Relaxed structures: HfGeSi2O8

One point defect at a time was put into HfGeSi2O8: O vacancy (site 4 of 8); Ge-on-Si antisite (site 2 of 4); H interstitial. The perfect cell has 24 atoms. Its lattice was held, and the atoms relaxed.

HfGeSi2O8 (Pmm2), relaxed in PBEsol (VASP):
{"group": "Pmm2", "cell": {"a": 6.246, "b": 6.256, "c": 5.777}, "sites": [["Ge", "1a", 0, 0, 0.7462], ["Ge", "1c", 0.5, 0, 0.4974], ["Hf", "1b", 0, 0.5, 0.0054], ["Hf", "1d", 0.5, 0.5, 0.2531], ["O", "2e", 0.1901, 0, 0.0124], ["O", "2e", 0.194, 0, 0.4871], ["O", "2f", 0.2996, 0.5, 0.5279], ["O", "2f", 0.314, 0.5, 0.9644], ["O", "2g", 0, 0.2996, 0.7281], ["O", "2g", 0, 0.3014, 0.2842], ["O", "2h", 0.5, 0.1811, 0.2294], ["O", "2h", 0.5, 0.1905, 0.7581], ["Si", "1a", 0, 0, 0.2581], ["Si", "1b", 0, 0.5, 0.5136], ["Si", "1c", 0.5, 0, 0.9954], ["Si", "1d", 0.5, 0.5, 0.7479]]}

A neutral O vacancy (site 4 of 8) in HfGeSi2O8 (Pmm2), 24-atom cell, relaxed in PBEsol (VASP):
23
Lattice="0 0 5.7769 6.2464 0 0 0 6.256 0" pbc="T T T"
O 1.193 0.023 0.059
O 5.054 0.023 0.059
Si 3.123 0.203 0.168
O 3.123 5.113 1.134
Hf 3.123 3.161 1.439
Si 0 0.085 1.492
O 3.123 1.192 1.458
O 0 1.927 1.584
O 0 4.37 1.66
O 1.193 0.057 2.788
O 5.053 0.057 2.788
Si 0 3.121 2.944
O 1.889 3.086 3.052
O 4.358 3.086 3.052
Ge 3.123 5.844 3.064
O 0 1.915 4.216
O 0 4.415 4.151
Ge 0 0.057 4.261
Si 3.123 2.812 4.293
O 3.123 1.118 4.494
O 1.973 3.156 5.506
O 4.273 3.156 5.506
Hf 0 3.262 5.776

A neutral Ge-on-Si antisite (site 2 of 4) in HfGeSi2O8 (Pmm2), 24-atom cell, relaxed in PBEsol (VASP):
24
Lattice="0 0 5.7769 6.2464 0 0 0 6.256 0" pbc="T T T"
Hf 0 3.128 0.049
O 1.192 0 0.071
O 5.054 0 0.071
O 3.123 1.133 1.328
O 3.123 5.123 1.328
Si 0 0 1.492
Hf 3.123 3.128 1.467
O 0 1.865 1.634
O 0 4.391 1.634
O 1.215 0 2.818
O 5.032 0 2.818
Ge 3.123 0 2.863
Si 0 3.128 2.961
O 1.804 3.128 2.977
O 4.443 3.128 2.977
O 0 1.877 4.211
O 0 4.379 4.211
Ge 0 0 4.315
Ge 3.123 3.128 4.304
O 3.123 1.164 4.378
O 3.123 5.092 4.378
O 1.935 3.128 5.638
O 4.311 3.128 5.638
Si 3.123 0 5.761

A neutral H interstitial in HfGeSi2O8 (Pmm2), 24-atom cell, relaxed in PBEsol (VASP):
25
Lattice="0 0 5.7769 6.2464 0 0 0 6.256 0" pbc="T T T"
Si 2.989 0.061 0.037
Hf 6.229 3.148 0.087
O 1.103 0.012 0.172
O 4.961 0.092 0.178
O 3.002 1.224 1.342
O 3.081 5.181 1.344
Si 6.14 0.078 1.499
Hf 3.14 3.21 1.505
O 0.011 1.883 1.715
O 6.13 4.371 1.705
O 5.016 0.066 2.843
O 1.18 6.128 2.824
Ge 3.188 0.123 2.925
H 1.266 5.13 2.901
Si 6.17 3.134 3.032
O 4.33 3.12 3.128
O 1.83 3.272 3.088
O 0.024 1.905 4.248
O 6.178 4.392 4.261
Ge 6.101 0.039 4.44
Si 3.076 3.203 4.392
O 3.02 1.273 4.47
O 3.092 5.128 4.463
O 1.926 3.232 5.64
O 4.266 3.154 5.617
